Relaxed structures: ScB2

Biaxial strain was applied to ScB2 in the (0001) plane. Positive strain is tensile. The atoms and the rest of the lattice relaxed, so that the only stress is the imposed one.

ScB2 (P6/mmm), -1.6% biaxial strain in the (0001) plane, relaxed in PBEsol (VASP):
{"group": "P6/mmm", "cell": {"a": 3.078, "c": 3.511}, "sites": [["B", "2d", "1/3", "2/3", 0.5], ["Sc", "1a", 0, 0, 0]]}

ScB2 (P6/mmm), -1.6% biaxial strain in the (0001) plane, relaxed in LDA (our DFT code):
{"group": "P6/mmm", "cell": {"a": 3.05, "c": 3.477}, "sites": [["B", "2d", "1/3", "2/3", 0.5], ["Sc", "1a", 0, 0, 0]]}

ScB2 (P6/mmm), -1.6% biaxial strain in the (0001) plane, relaxed in TM (VASP):
{"group": "P6/mmm", "cell": {"a": 3.084, "c": 3.523}, "sites": [["B", "2d", "1/3", "2/3", 0.5], ["Sc", "1a", 0, 0, 0]]}

ScB2 (P6/mmm), -1.6% biaxial strain in the (0001) plane, relaxed in r2SCAN (GPAW):
{"group": "P6/mmm", "cell": {"a": 3.092, "c": 3.543}, "sites": [["B", "2d", "1/3", "2/3", 0.5], ["Sc", "1a", 0, 0, 0]]}

ScB2 (P6/mmm), -1.6% biaxial strain in the (0001) plane, relaxed in HSE06 (our DFT code):
{"group": "P6/mmm", "cell": {"a": 3.087, "c": 3.526}, "sites": [["B", "2d", "1/3", "2/3", 0.5], ["Sc", "1a", 0, 0, 0]]}

ScB2 (P6/mmm), -1.6% biaxial strain in the (0001) plane, relaxed in HSE12s (our DFT code):
{"group": "P6/mmm", "cell": {"a": 3.085, "c": 3.525}, "sites": [["B", "2d", "1/3", "2/3", 0.5], ["Sc", "1a", 0, 0, 0]]}

ScB2 (P6/mmm), -0.8% biaxial strain in the (0001) plane, relaxed in PBEsol (VASP):
{"group": "P6/mmm", "cell": {"a": 3.103, "c": 3.499}, "sites": [["B", "2d", "1/3", "2/3", 0.5], ["Sc", "1a", 0, 0, 0]]}

ScB2 (P6/mmm), -0.8% biaxial strain in the (0001) plane, relaxed in LDA (our DFT code):
{"group": "P6/mmm", "cell": {"a": 3.075, "c": 3.465}, "sites": [["B", "2d", "1/3", "2/3", 0.5], ["Sc", "1a", 0, 0, 0]]}

ScB2 (P6/mmm), -0.8% biaxial strain in the (0001) plane, relaxed in TM (VASP):
{"group": "P6/mmm", "cell": {"a": 3.109, "c": 3.513}, "sites": [["B", "2d", "1/3", "2/3", 0.5], ["Sc", "1a", 0, 0, 0]]}

ScB2 (P6/mmm), -0.8% biaxial strain in the (0001) plane, relaxed in r2SCAN (GPAW):
{"group": "P6/mmm", "cell": {"a": 3.117, "c": 3.533}, "sites": [["B", "2d", "1/3", "2/3", 0.5], ["Sc", "1a", 0, 0, 0]]}

ScB2 (P6/mmm), -0.8% biaxial strain in the (0001) plane, relaxed in HSE06 (our DFT code):
{"group": "P6/mmm", "cell": {"a": 3.112, "c": 3.518}, "sites": [["B", "2d", "1/3", "2/3", 0.5], ["Sc", "1a", 0, 0, 0]]}

ScB2 (P6/mmm), -0.8% biaxial strain in the (0001) plane, relaxed in HSE12s (our DFT code):
{"group": "P6/mmm", "cell": {"a": 3.11, "c": 3.518}, "sites": [["B", "2d", "1/3", "2/3", 0.5], ["Sc", "1a", 0, 0, 0]]}

ScB2 (P6/mmm), +0.8% biaxial strain in the (0001) plane, relaxed in PBEsol (VASP):
{"group": "P6/mmm", "cell": {"a": 3.153, "c": 3.478}, "sites": [["B", "2d", "1/3", "2/3", 0.5], ["Sc", "1a", 0, 0, 0]]}

ScB2 (P6/mmm), +0.8% biaxial strain in the (0001) plane, relaxed in LDA (our DFT code):
{"group": "P6/mmm", "cell": {"a": 3.124, "c": 3.444}, "sites": [["B", "2d", "1/3", "2/3", 0.5], ["Sc", "1a", 0, 0, 0]]}

ScB2 (P6/mmm), +0.8% biaxial strain in the (0001) plane, relaxed in TM (VASP):
{"group": "P6/mmm", "cell": {"a": 3.159, "c": 3.491}, "sites": [["B", "2d", "1/3", "2/3", 0.5], ["Sc", "1a", 0, 0, 0]]}

ScB2 (P6/mmm), +0.8% biaxial strain in the (0001) plane, relaxed in r2SCAN (GPAW):
{"group": "P6/mmm", "cell": {"a": 3.167, "c": 3.516}, "sites": [["B", "2d", "1/3", "2/3", 0.5], ["Sc", "1a", 0, 0, 0]]}

ScB2 (P6/mmm), +0.8% biaxial strain in the (0001) plane, relaxed in HSE06 (our DFT code):
{"group": "P6/mmm", "cell": {"a": 3.162, "c": 3.502}, "sites": [["B", "2d", "1/3", "2/3", 0.5], ["Sc", "1a", 0, 0, 0]]}

ScB2 (P6/mmm), +0.8% biaxial strain in the (0001) plane, relaxed in HSE12s (our DFT code):
{"group": "P6/mmm", "cell": {"a": 3.16, "c": 3.502}, "sites": [["B", "2d", "1/3", "2/3", 0.5], ["Sc", "1a", 0, 0, 0]]}

ScB2 (P6/mmm), +1.6% biaxial strain in the (0001) plane, relaxed in PBEsol (VASP):
{"group": "P6/mmm", "cell": {"a": 3.178, "c": 3.468}, "sites": [["B", "2d", "1/3", "2/3", 0.5], ["Sc", "1a", 0, 0, 0]]}

ScB2 (P6/mmm), +1.6% biaxial strain in the (0001) plane, relaxed in LDA (our DFT code):
{"group": "P6/mmm", "cell": {"a": 3.149, "c": 3.433}, "sites": [["B", "2d", "1/3", "2/3", 0.5], ["Sc", "1a", 0, 0, 0]]}

ScB2 (P6/mmm), +1.6% biaxial strain in the (0001) plane, relaxed in TM (VASP):
{"group": "P6/mmm", "cell": {"a": 3.184, "c": 3.481}, "sites": [["B", "2d", "1/3", "2/3", 0.5], ["Sc", "1a", 0, 0, 0]]}

ScB2 (P6/mmm), +1.6% biaxial strain in the (0001) plane, relaxed in r2SCAN (GPAW):
{"group": "P6/mmm", "cell": {"a": 3.192, "c": 3.508}, "sites": [["B", "2d", "1/3", "2/3", 0.5], ["Sc", "1a", 0, 0, 0]]}

ScB2 (P6/mmm), +1.6% biaxial strain in the (0001) plane, relaxed in HSE06 (our DFT code):
{"group": "P6/mmm", "cell": {"a": 3.187, "c": 3.495}, "sites": [["B", "2d", "1/3", "2/3", 0.5], ["Sc", "1a", 0, 0, 0]]}

ScB2 (P6/mmm), +1.6% biaxial strain in the (0001) plane, relaxed in HSE12s (our DFT code):
{"group": "P6/mmm", "cell": {"a": 3.185, "c": 3.495}, "sites": [["B", "2d", "1/3", "2/3", 0.5], ["Sc", "1a", 0, 0, 0]]}

ScB2 (P6/mmm), +1.6% biaxial strain in the (0001) plane, other dimensions held, relaxed in PBEsol (VASP):
{"group": "P6/mmm", "cell": {"a": 3.178, "c": 3.489}, "sites": [["B", "2d", "1/3", "2/3", 0.5], ["Sc", "1a", 0, 0, 0]]}

ScB2 (P6/mmm), +1.6% biaxial strain in the (0001) plane, other dimensions held, relaxed in LDA (our DFT code):
{"group": "P6/mmm", "cell": {"a": 3.149, "c": 3.454}, "sites": [["B", "2d", "1/3", "2/3", 0.5], ["Sc", "1a", 0, 0, 0]]}

ScB2 (P6/mmm), +1.6% biaxial strain in the (0001) plane, other dimensions held, relaxed in TM (VASP):
{"group": "P6/mmm", "cell": {"a": 3.184, "c": 3.502}, "sites": [["B", "2d", "1/3", "2/3", 0.5], ["Sc", "1a", 0, 0, 0]]}

ScB2 (P6/mmm), +1.6% biaxial strain in the (0001) plane, other dimensions held, relaxed in r2SCAN (GPAW):
{"group": "P6/mmm", "cell": {"a": 3.192, "c": 3.524}, "sites": [["B", "2d", "1/3", "2/3", 0.5], ["Sc", "1a", 0, 0, 0]]}

ScB2 (P6/mmm), +1.6% biaxial strain in the (0001) plane, other dimensions held, relaxed in HSE06 (our DFT code):
{"group": "P6/mmm", "cell": {"a": 3.187, "c": 3.51}, "sites": [["B", "2d", "1/3", "2/3", 0.5], ["Sc", "1a", 0, 0, 0]]}

ScB2 (P6/mmm), +1.6% biaxial strain in the (0001) plane, other dimensions held, relaxed in HSE12s (our DFT code):
{"group": "P6/mmm", "cell": {"a": 3.185, "c": 3.51}, "sites": [["B", "2d", "1/3", "2/3", 0.5], ["Sc", "1a", 0, 0, 0]]}
